Relaxed structures: MgZn3Se4

In MgZn3Se4, every Mg atom was replaced by Be, Ca or Pb. Each began in the structure of MgZn3Se4, and the atoms and the lattice relaxed within its symmetry.

MgZn3Se4 (R3m), relaxed in HSE06 (our DFT code):
{"group": "R3m", "cell": {"a": 4.072, "c": 40.016}, "sites": [["Mg", "3a", 0, 0, 0.5001], ["Se", "3a", 0, 0, 0.0617], ["Se", "3a", 0, 0, 0.3133], ["Se", "3a", 0, 0, 0.5646], ["Se", "3a", 0, 0, 0.8101], ["Zn", "3a", 0, 0, 0], ["Zn", "3a", 0, 0, 0.2517], ["Zn", "3a", 0, 0, 0.7484]]}

MgZn3Se4 (R3m), relaxed in r2SCAN (our DFT code):
{"group": "R3m", "cell": {"a": 4.051, "c": 39.832}, "sites": [["Mg", "3a", 0, 0, 0.5001], ["Se", "3a", 0, 0, 0.0616], ["Se", "3a", 0, 0, 0.3134], ["Se", "3a", 0, 0, 0.5649], ["Se", "3a", 0, 0, 0.8098], ["Zn", "3a", 0, 0, 0], ["Zn", "3a", 0, 0, 0.2519], ["Zn", "3a", 0, 0, 0.7482]]}

MgZn3Se4 (R3m), relaxed in HISS+SOC (our DFT code):
{"group": "R3m", "cell": {"a": 4.047, "c": 39.814}, "sites": [["Mg", "3a", 0, 0, 0.5001], ["Se", "3a", 0, 0, 0.0616], ["Se", "3a", 0, 0, 0.3134], ["Se", "3a", 0, 0, 0.5648], ["Se", "3a", 0, 0, 0.8099], ["Zn", "3a", 0, 0, 0], ["Zn", "3a", 0, 0, 0.2519], ["Zn", "3a", 0, 0, 0.7483]]}

MgZn3Se4 (R3m), relaxed in LDA (CP2K):
{"group": "R3m", "cell": {"a": 4.003, "c": 39.376}, "sites": [["Mg", "3a", 0, 0, 0.5002], ["Se", "3a", 0, 0, 0.0615], ["Se", "3a", 0, 0, 0.3136], ["Se", "3a", 0, 0, 0.5655], ["Se", "3a", 0, 0, 0.8092], ["Zn", "3a", 0, 0, 0.2522], ["Zn", "3a", 0, 0, 0.7477], ["Zn", "3a", 0, 0, 0]]}

BeZn3Se4 (R3m), relaxed in HSE06 (our DFT code):
{"group": "R3m", "cell": {"a": 3.935, "c": 38.705}, "sites": [["Be", "3a", 0, 0, 0.4995], ["Se", "3a", 0, 0, 0.1831], ["Se", "3a", 0, 0, 0.4422], ["Se", "3a", 0, 0, 0.6894], ["Se", "3a", 0, 0, 0.9364], ["Zn", "3a", 0, 0, 0.2467], ["Zn", "3a", 0, 0, 0.7528], ["Zn", "3a", 0, 0, 0.9998]]}

BeZn3Se4 (R3m), relaxed in HISS+SOC (our DFT code):
{"group": "R3m", "cell": {"a": 3.915, "c": 38.48}, "sites": [["Be", "3a", 0, 0, 0.5005], ["Se", "3a", 0, 0, 0.0635], ["Se", "3a", 0, 0, 0.3107], ["Se", "3a", 0, 0, 0.558], ["Se", "3a", 0, 0, 0.8167], ["Zn", "3a", 0, 0, 0.0002], ["Zn", "3a", 0, 0, 0.2473], ["Zn", "3a", 0, 0, 0.7531]]}

CaZn3Se4 (R3m), unstable to distortion according to a learned potential, relaxed in HSE06 (our DFT code):
{"group": "R3m", "cell": {"a": 4.134, "c": 41.83}, "sites": [["Ca", "3a", 0, 0, 0.5013], ["Se", "3a", 0, 0, 0.0593], ["Se", "3a", 0, 0, 0.3152], ["Se", "3a", 0, 0, 0.5701], ["Se", "3a", 0, 0, 0.8031], ["Zn", "3a", 0, 0, 0.0003], ["Zn", "3a", 0, 0, 0.2564], ["Zn", "3a", 0, 0, 0.7443]]}

CaZn3Se4 (R3m), unstable to distortion according to a learned potential, relaxed in PBEsol (our DFT code):
{"group": "R3m", "cell": {"a": 4.074, "c": 41.49}, "sites": [["Ca", "3a", 0, 0, 0.4984], ["Se", "3a", 0, 0, 0.1973], ["Se", "3a", 0, 0, 0.4295], ["Se", "3a", 0, 0, 0.6848], ["Se", "3a", 0, 0, 0.9409], ["Zn", "3a", 0, 0, 0.256], ["Zn", "3a", 0, 0, 0.7434], ["Zn", "3a", 0, 0, 0.9997]]}

CaZn3Se4 (R3m), unstable to distortion according to a learned potential, relaxed in r2SCAN (our DFT code):
{"group": "R3m", "cell": {"a": 4.107, "c": 41.685}, "sites": [["Ca", "3a", 0, 0, 0.5014], ["Se", "3a", 0, 0, 0.0591], ["Se", "3a", 0, 0, 0.3152], ["Se", "3a", 0, 0, 0.5704], ["Se", "3a", 0, 0, 0.8028], ["Zn", "3a", 0, 0, 0.0003], ["Zn", "3a", 0, 0, 0.2566], ["Zn", "3a", 0, 0, 0.7441]]}

CaZn3Se4 (R3m), unstable to distortion according to a learned potential, relaxed in HISS+SOC (our DFT code):
{"group": "R3m", "cell": {"a": 4.109, "c": 41.649}, "sites": [["Ca", "3a", 0, 0, 0.5013], ["Se", "3a", 0, 0, 0.0591], ["Se", "3a", 0, 0, 0.3152], ["Se", "3a", 0, 0, 0.5704], ["Se", "3a", 0, 0, 0.8028], ["Zn", "3a", 0, 0, 0.0004], ["Zn", "3a", 0, 0, 0.2566], ["Zn", "3a", 0, 0, 0.7441]]}

PbZn3Se4 (R3m), unstable to distortion according to a learned potential, relaxed in HISS+SOC (our DFT code):
{"group": "R3m", "cell": {"a": 4.052, "c": 43.845}, "sites": [["Pb", "3a", 0, 0, 0.5009], ["Se", "3a", 0, 0, 0.0578], ["Se", "3a", 0, 0, 0.3171], ["Se", "3a", 0, 0, 0.5755], ["Se", "3a", 0, 0, 0.7984], ["Zn", "3a", 0, 0, 0.0001], ["Zn", "3a", 0, 0, 0.2596], ["Zn", "3a", 0, 0, 0.7405]]}

PbZn3Se4 (R3m), unstable to distortion according to a learned potential, relaxed in LDA (CP2K):
{"group": "R3m", "cell": {"a": 3.99, "c": 43.078}, "sites": [["Pb", "3a", 0, 0, 0.5016], ["Se", "3a", 0, 0, 0.0577], ["Se", "3a", 0, 0, 0.3166], ["Se", "3a", 0, 0, 0.5748], ["Se", "3a", 0, 0, 0.7985], ["Zn", "3a", 0, 0, 0.0003], ["Zn", "3a", 0, 0, 0.2594], ["Zn", "3a", 0, 0, 0.7411]]}
